Relaxed structures: Au5Ag4In6

In Au5Ag4In6, one Ag atom in 12 (site 3 of 4) was replaced by Zn or Pb. All runs used one cell of 45 atoms, in which the atoms and the lattice relaxed.

Au5Ag4In6 (Cm), relaxed in PBEsol:
{"group": "Cm", "cell": {"a": 7.736, "b": 4.455, "c": 19.251, "beta": 97.82}, "sites": [["Ag", "2a", 0.0493, 0, 0.1476], ["Ag", "2a", 0.0506, 0.5, 0.6506], ["Ag", "2a", 0.1483, 0.5, 0.9462], ["Ag", "2a", 0.3501, 0.5, 0.5477], ["Au", "2a", 0.0996, 0.5, 0.799], ["Au", "2a", 0.2006, 0, 0.5996], ["Au", "2a", 0.2999, 0.5, 0.3983], ["Au", "2a", 0.4, 0, 0.2007], ["Au", "2a", 0.4999, 0.5, 0.0029], ["In", "2a", 0.153, 0, 0.4579], ["In", "2a", 0.2475, 0, 0.7416], ["In", "2a", 0.2483, 0.5, 0.2461], ["In", "2a", 0.35, 0, 0.0548], ["In", "2a", 0.4501, 0, 0.348], ["In", "2a", 0.4527, 0.5, 0.8589]]}

Au5Ag4In6 (Cm), relaxed in r2SCAN:
{"group": "Cm", "cell": {"a": 7.816, "b": 4.507, "c": 19.332, "beta": 98.16}, "sites": [["Ag", "2a", 0.0478, 0, 0.1479], ["Ag", "2a", 0.0519, 0.5, 0.6501], ["Ag", "2a", 0.1476, 0.5, 0.9468], ["Ag", "2a", 0.3499, 0.5, 0.5479], ["Au", "2a", 0.0991, 0.5, 0.7991], ["Au", "2a", 0.2012, 0, 0.5995], ["Au", "2a", 0.3009, 0.5, 0.3978], ["Au", "2a", 0.3993, 0, 0.2015], ["Au", "2a", 0.4997, 0.5, 0.0025], ["In", "2a", 0.1546, 0, 0.457], ["In", "2a", 0.2463, 0, 0.7423], ["In", "2a", 0.2481, 0.5, 0.246], ["In", "2a", 0.3504, 0, 0.0546], ["In", "2a", 0.4508, 0, 0.3491], ["In", "2a", 0.4525, 0.5, 0.8578]]}

Au5Ag4In6 (Cm), relaxed in HSE06:
{"group": "Cm", "cell": {"a": 7.852, "b": 4.528, "c": 19.413, "beta": 98.12}, "sites": [["Ag", "2a", 0.0482, 0, 0.1486], ["Ag", "2a", 0.0521, 0.5, 0.6507], ["Ag", "2a", 0.1476, 0.5, 0.9471], ["Ag", "2a", 0.3496, 0.5, 0.5465], ["Au", "2a", 0.0991, 0.5, 0.7994], ["Au", "2a", 0.2011, 0, 0.5991], ["Au", "2a", 0.3006, 0.5, 0.3971], ["Au", "2a", 0.3997, 0, 0.202], ["Au", "2a", 0.4997, 0.5, 0.0029], ["In", "2a", 0.1542, 0, 0.4561], ["In", "2a", 0.2464, 0, 0.7422], ["In", "2a", 0.2482, 0.5, 0.246], ["In", "2a", 0.3503, 0, 0.0552], ["In", "2a", 0.4508, 0, 0.3492], ["In", "2a", 0.4523, 0.5, 0.8579]]}

Zn substituting for Ag (site 3 of 4) in Au5Ag4In6 (Cm), 1 in 12, relaxed in PBEsol:
45
Lattice="-0.0034 7.7338 -0.0047 -6.7027 3.8698 -0.0093 -2.2148 1.2787 18.9339" pbc="T T T"
Ag -6.702 6.447 1.003
Ag -2.234 6.444 1.008
Ag -4.468 2.579 1.066
In -6.694 3.865 2.69
In -2.251 3.863 2.697
In -4.474 7.751 2.692
Au -6.712 6.45 3.81
Au -2.243 6.451 3.815
Au -4.476 2.584 3.89
In -2.206 1.274 4.863
In -4.478 5.211 4.856
In -6.756 9.007 4.852
Zn -4.462 2.576 6.566
Ag -6.7 6.443 6.697
Ag -2.23 6.444 6.701
Au -2.402 1.387 7.54
Au -4.465 4.961 7.529
Au -6.532 9.12 7.525
Ag -6.846 3.953 8.517
Ag -2.086 3.955 8.522
Ag -4.471 7.563 8.518
In -2.224 1.284 10.245
In -4.447 5.131 10.235
In -6.671 9.019 10.231
Au -6.683 3.858 11.365
Au -2.216 3.858 11.372
Au -4.453 7.724 11.367
In -4.452 2.57 12.322
In -6.689 6.437 12.318
In -2.22 6.438 12.322
In -6.685 3.859 14.266
In -2.216 3.857 14.273
In -4.452 7.724 14.268
Au -4.452 2.57 15.128
Au -6.687 6.438 15.125
Au -2.219 6.436 15.13
Ag -2.22 1.282 16.138
Ag -4.456 5.15 16.134
Ag -6.691 9.018 16.13
In -4.428 2.556 17.913
In -6.673 6.444 17.91
In -2.217 6.421 17.915
Au -8.897 5.136 18.886
Au -4.457 5.134 18.892
Au -6.678 9.027 18.888

Zn substituting for Ag (site 3 of 4) in Au5Ag4In6 (Cm), 1 in 12, relaxed in r2SCAN:
45
Lattice="0.002 7.8377 -0.0009 -6.7846 3.9171 -0.0019 -2.2576 1.3034 18.9147" pbc="T T T"
Ag -4.522 2.611 1.042
Ag -6.781 6.529 0.997
Ag -2.258 6.529 0.998
In -6.785 3.918 2.732
In -2.274 3.918 2.736
In -4.528 7.848 2.735
Au -6.792 6.531 3.822
Au -2.265 6.537 3.823
Au -4.53 2.616 3.873
In -2.242 1.294 4.83
In -4.526 5.264 4.825
In -6.82 9.125 4.824
Zn -4.525 2.613 6.549
Ag -6.789 6.532 6.723
Ag -2.264 6.534 6.724
Au -2.455 1.417 7.526
Au -4.525 5.007 7.52
Au -6.597 9.253 7.519
Ag -6.949 4.012 8.499
Ag -2.098 4.015 8.498
Ag -4.524 7.647 8.497
In -4.516 5.206 10.249
In -6.764 9.145 10.248
In -2.267 1.309 10.253
Au -6.778 3.913 11.37
Au -2.254 3.917 11.37
Au -4.517 7.831 11.369
In -4.516 2.607 12.284
In -6.779 6.526 12.287
In -2.254 6.529 12.288
In -6.779 3.914 14.271
In -2.252 3.915 14.271
In -4.515 7.83 14.27
Au -4.514 2.606 15.102
Au -6.776 6.526 15.108
Au -2.253 6.526 15.108
Ag -2.254 1.302 16.112
Ag -4.516 5.218 16.112
Ag -6.775 9.139 16.111
In -4.508 2.603 17.915
In -6.774 6.531 17.918
In -2.257 6.522 17.919
Au -9.031 5.214 18.888
Au -4.523 5.214 18.891
Au -6.775 9.148 18.89

Zn substituting for Ag (site 3 of 4) in Au5Ag4In6 (Cm), 1 in 12, relaxed in HSE06:
45
Lattice="0.0026 7.946 -0.0222 -6.8776 3.9708 -0.0443 -2.1981 1.2691 18.6188" pbc="T T T"
Ag -4.587 2.649 0.944
Ag -6.885 6.624 0.875
Ag -2.299 6.626 0.898
In -6.838 3.948 2.707
In -2.265 3.947 2.727
In -4.548 7.934 2.705
Au -6.843 6.6 3.693
Au -2.258 6.602 3.715
Au -4.551 2.628 3.77
In -4.552 5.309 4.648
In -6.871 9.233 4.626
In -2.235 1.29 4.676
Zn -4.539 2.621 6.467
Ag -6.834 6.593 6.571
Ag -2.247 6.597 6.593
Au -6.666 9.337 7.333
Au -2.418 1.396 7.382
Au -4.539 5.079 7.355
Ag -6.977 4.028 8.296
Ag -2.106 4.033 8.328
Ag -4.544 7.754 8.306
In -2.244 1.295 10.11
In -4.523 5.255 10.088
In -6.81 9.235 10.066
Au -6.817 3.936 11.173
Au -2.236 3.939 11.204
Au -4.526 7.913 11.182
In -6.822 6.586 12.026
In -2.234 6.591 12.048
In -4.529 2.615 12.052
In -6.813 3.934 14.067
In -2.23 3.938 14.092
In -4.523 7.909 14.07
Au -6.816 6.583 14.832
Au -4.523 2.611 14.861
Au -2.229 6.587 14.854
Ag -2.231 1.288 15.829
Ag -4.525 5.264 15.801
Ag -6.819 9.233 15.779
In -4.491 2.593 17.689
In -6.789 6.572 17.659
In -2.206 6.569 17.681
Au -9.07 5.237 18.571
Au -4.502 5.242 18.587
Au -6.789 9.224 18.565

Pb substituting for Ag (site 3 of 4) in Au5Ag4In6 (Cm), 1 in 12, relaxed in PBEsol:
45
Lattice="-0.0152 7.8002 -0.0029 -6.7779 3.9132 -0.0058 -2.2473 1.2975 18.8373" pbc="T T T"
Ag -6.791 6.514 0.92
Ag -2.274 6.511 0.923
Ag -4.52 2.61 0.996
In -6.745 3.894 2.658
In -2.294 3.881 2.662
In -4.523 7.846 2.66
Au -6.782 6.515 3.698
Au -2.271 6.502 3.701
Au -4.523 2.612 3.815
In -2.175 1.255 4.766
In -4.53 5.319 4.772
In -6.887 9.064 4.769
Ag -6.772 6.504 6.538
Ag -2.256 6.5 6.541
Pb -4.511 2.605 6.705
Au -2.194 1.267 7.533
Au -4.519 5.282 7.532
Au -6.849 9.073 7.529
Ag -6.779 3.914 8.541
Ag -4.532 7.812 8.55
Ag -2.269 3.906 8.553
In -2.238 1.292 10.249
In -4.507 5.206 10.247
In -6.777 9.101 10.244
Au -6.762 3.904 11.36
Au -2.253 3.897 11.37
Au -4.517 7.803 11.367
In -4.508 2.603 12.279
In -6.777 6.507 12.276
In -2.261 6.502 12.279
In -6.767 3.907 14.242
In -2.25 3.894 14.255
In -4.513 7.802 14.253
Au -4.512 2.605 15.075
Au -6.773 6.507 15.069
Au -2.259 6.499 15.072
Ag -2.256 1.302 16.02
Ag -4.52 5.208 16.018
Ag -6.785 9.111 16.016
In -6.764 6.511 17.849
In -4.492 2.594 17.859
In -2.258 6.489 17.852
Au -9.011 5.203 18.768
Au -4.522 5.199 18.772
Au -6.778 9.117 18.769

Pb substituting for Ag (site 3 of 4) in Au5Ag4In6 (Cm), 1 in 12, relaxed in r2SCAN:
45
Lattice="-0.0131 7.8795 -0.0065 -6.8434 3.9511 -0.0131 -2.2538 1.3013 18.9346" pbc="T T T"
Ag -6.857 6.578 0.919
Ag -2.295 6.578 0.925
Ag -4.564 2.635 0.975
In -6.812 3.933 2.686
In -2.306 3.921 2.696
In -4.562 7.916 2.69
Au -6.843 6.577 3.722
Au -2.287 6.566 3.729
Au -4.565 2.635 3.805
In -2.199 1.269 4.768
In -4.569 5.361 4.773
In -6.941 9.156 4.767
Ag -6.83 6.567 6.584
Ag -2.272 6.56 6.591
Pb -4.547 2.625 6.703
Au -2.228 1.286 7.567
Au -4.557 5.305 7.564
Au -6.886 9.173 7.557
Ag -6.861 3.961 8.581
Ag -2.26 3.954 8.591
Ag -4.568 7.86 8.584
In -2.248 1.298 10.311
In -4.54 5.252 10.306
In -6.831 9.186 10.299
Au -6.815 3.934 11.424
Au -2.265 3.929 11.432
Au -4.548 7.877 11.426
In -4.54 2.621 12.324
In -6.83 6.566 12.316
In -2.271 6.561 12.322
In -6.823 3.939 14.312
In -2.261 3.927 14.325
In -4.544 7.874 14.318
Au -4.544 2.624 15.138
Au -6.827 6.567 15.128
Au -2.27 6.557 15.134
Ag -2.266 1.308 16.103
Ag -4.554 5.253 16.098
Ag -6.839 9.197 16.091
In -6.814 6.559 17.936
In -2.257 6.551 17.942
In -4.529 2.615 17.95
Au -2.247 1.297 18.882
Au -4.543 5.247 18.877
Au -6.828 9.19 18.871

Pb substituting for Ag (site 3 of 4) in Au5Ag4In6 (Cm), 1 in 12, relaxed in HSE06:
45
Lattice="-0.0122 7.9176 -0.0074 -6.8751 3.9694 -0.0147 -2.261 1.3054 18.9861" pbc="T T T"
Ag -6.889 6.609 0.924
Ag -2.305 6.61 0.931
Ag -4.583 2.646 0.977
In -2.312 3.939 2.715
In -6.842 3.95 2.704
In -4.579 7.95 2.708
Au -6.87 6.605 3.736
Au -2.292 6.595 3.744
Au -4.583 2.646 3.814
In -2.21 1.276 4.77
In -4.586 5.38 4.776
In -6.964 9.199 4.768
Ag -6.859 6.597 6.597
Ag -2.28 6.59 6.604
Pb -4.564 2.635 6.702
Au -2.252 1.3 7.586
Au -4.576 5.307 7.581
Au -6.896 9.227 7.573
Ag -6.901 3.984 8.61
Ag -2.256 3.978 8.618
Ag -4.585 7.883 8.611
In -2.259 1.304 10.347
In -4.563 5.277 10.34
In -6.864 9.23 10.333
Au -2.277 3.948 11.469
Au -6.846 3.953 11.463
Au -4.57 7.916 11.462
In -6.862 6.598 12.342
In -2.282 6.592 12.35
In -4.56 2.633 12.353
In -6.855 3.958 14.349
In -2.271 3.945 14.362
In -4.564 7.912 14.355
Au -4.564 2.635 15.171
Au -6.857 6.597 15.158
Au -2.279 6.588 15.166
Ag -2.274 1.313 16.141
Ag -4.574 5.278 16.134
Ag -6.87 9.239 16.127
In -4.549 2.626 17.998
In -6.843 6.584 17.98
In -2.261 6.582 17.987
Au -2.256 1.303 18.938
Au -4.558 5.273 18.932
Au -6.857 9.229 18.925
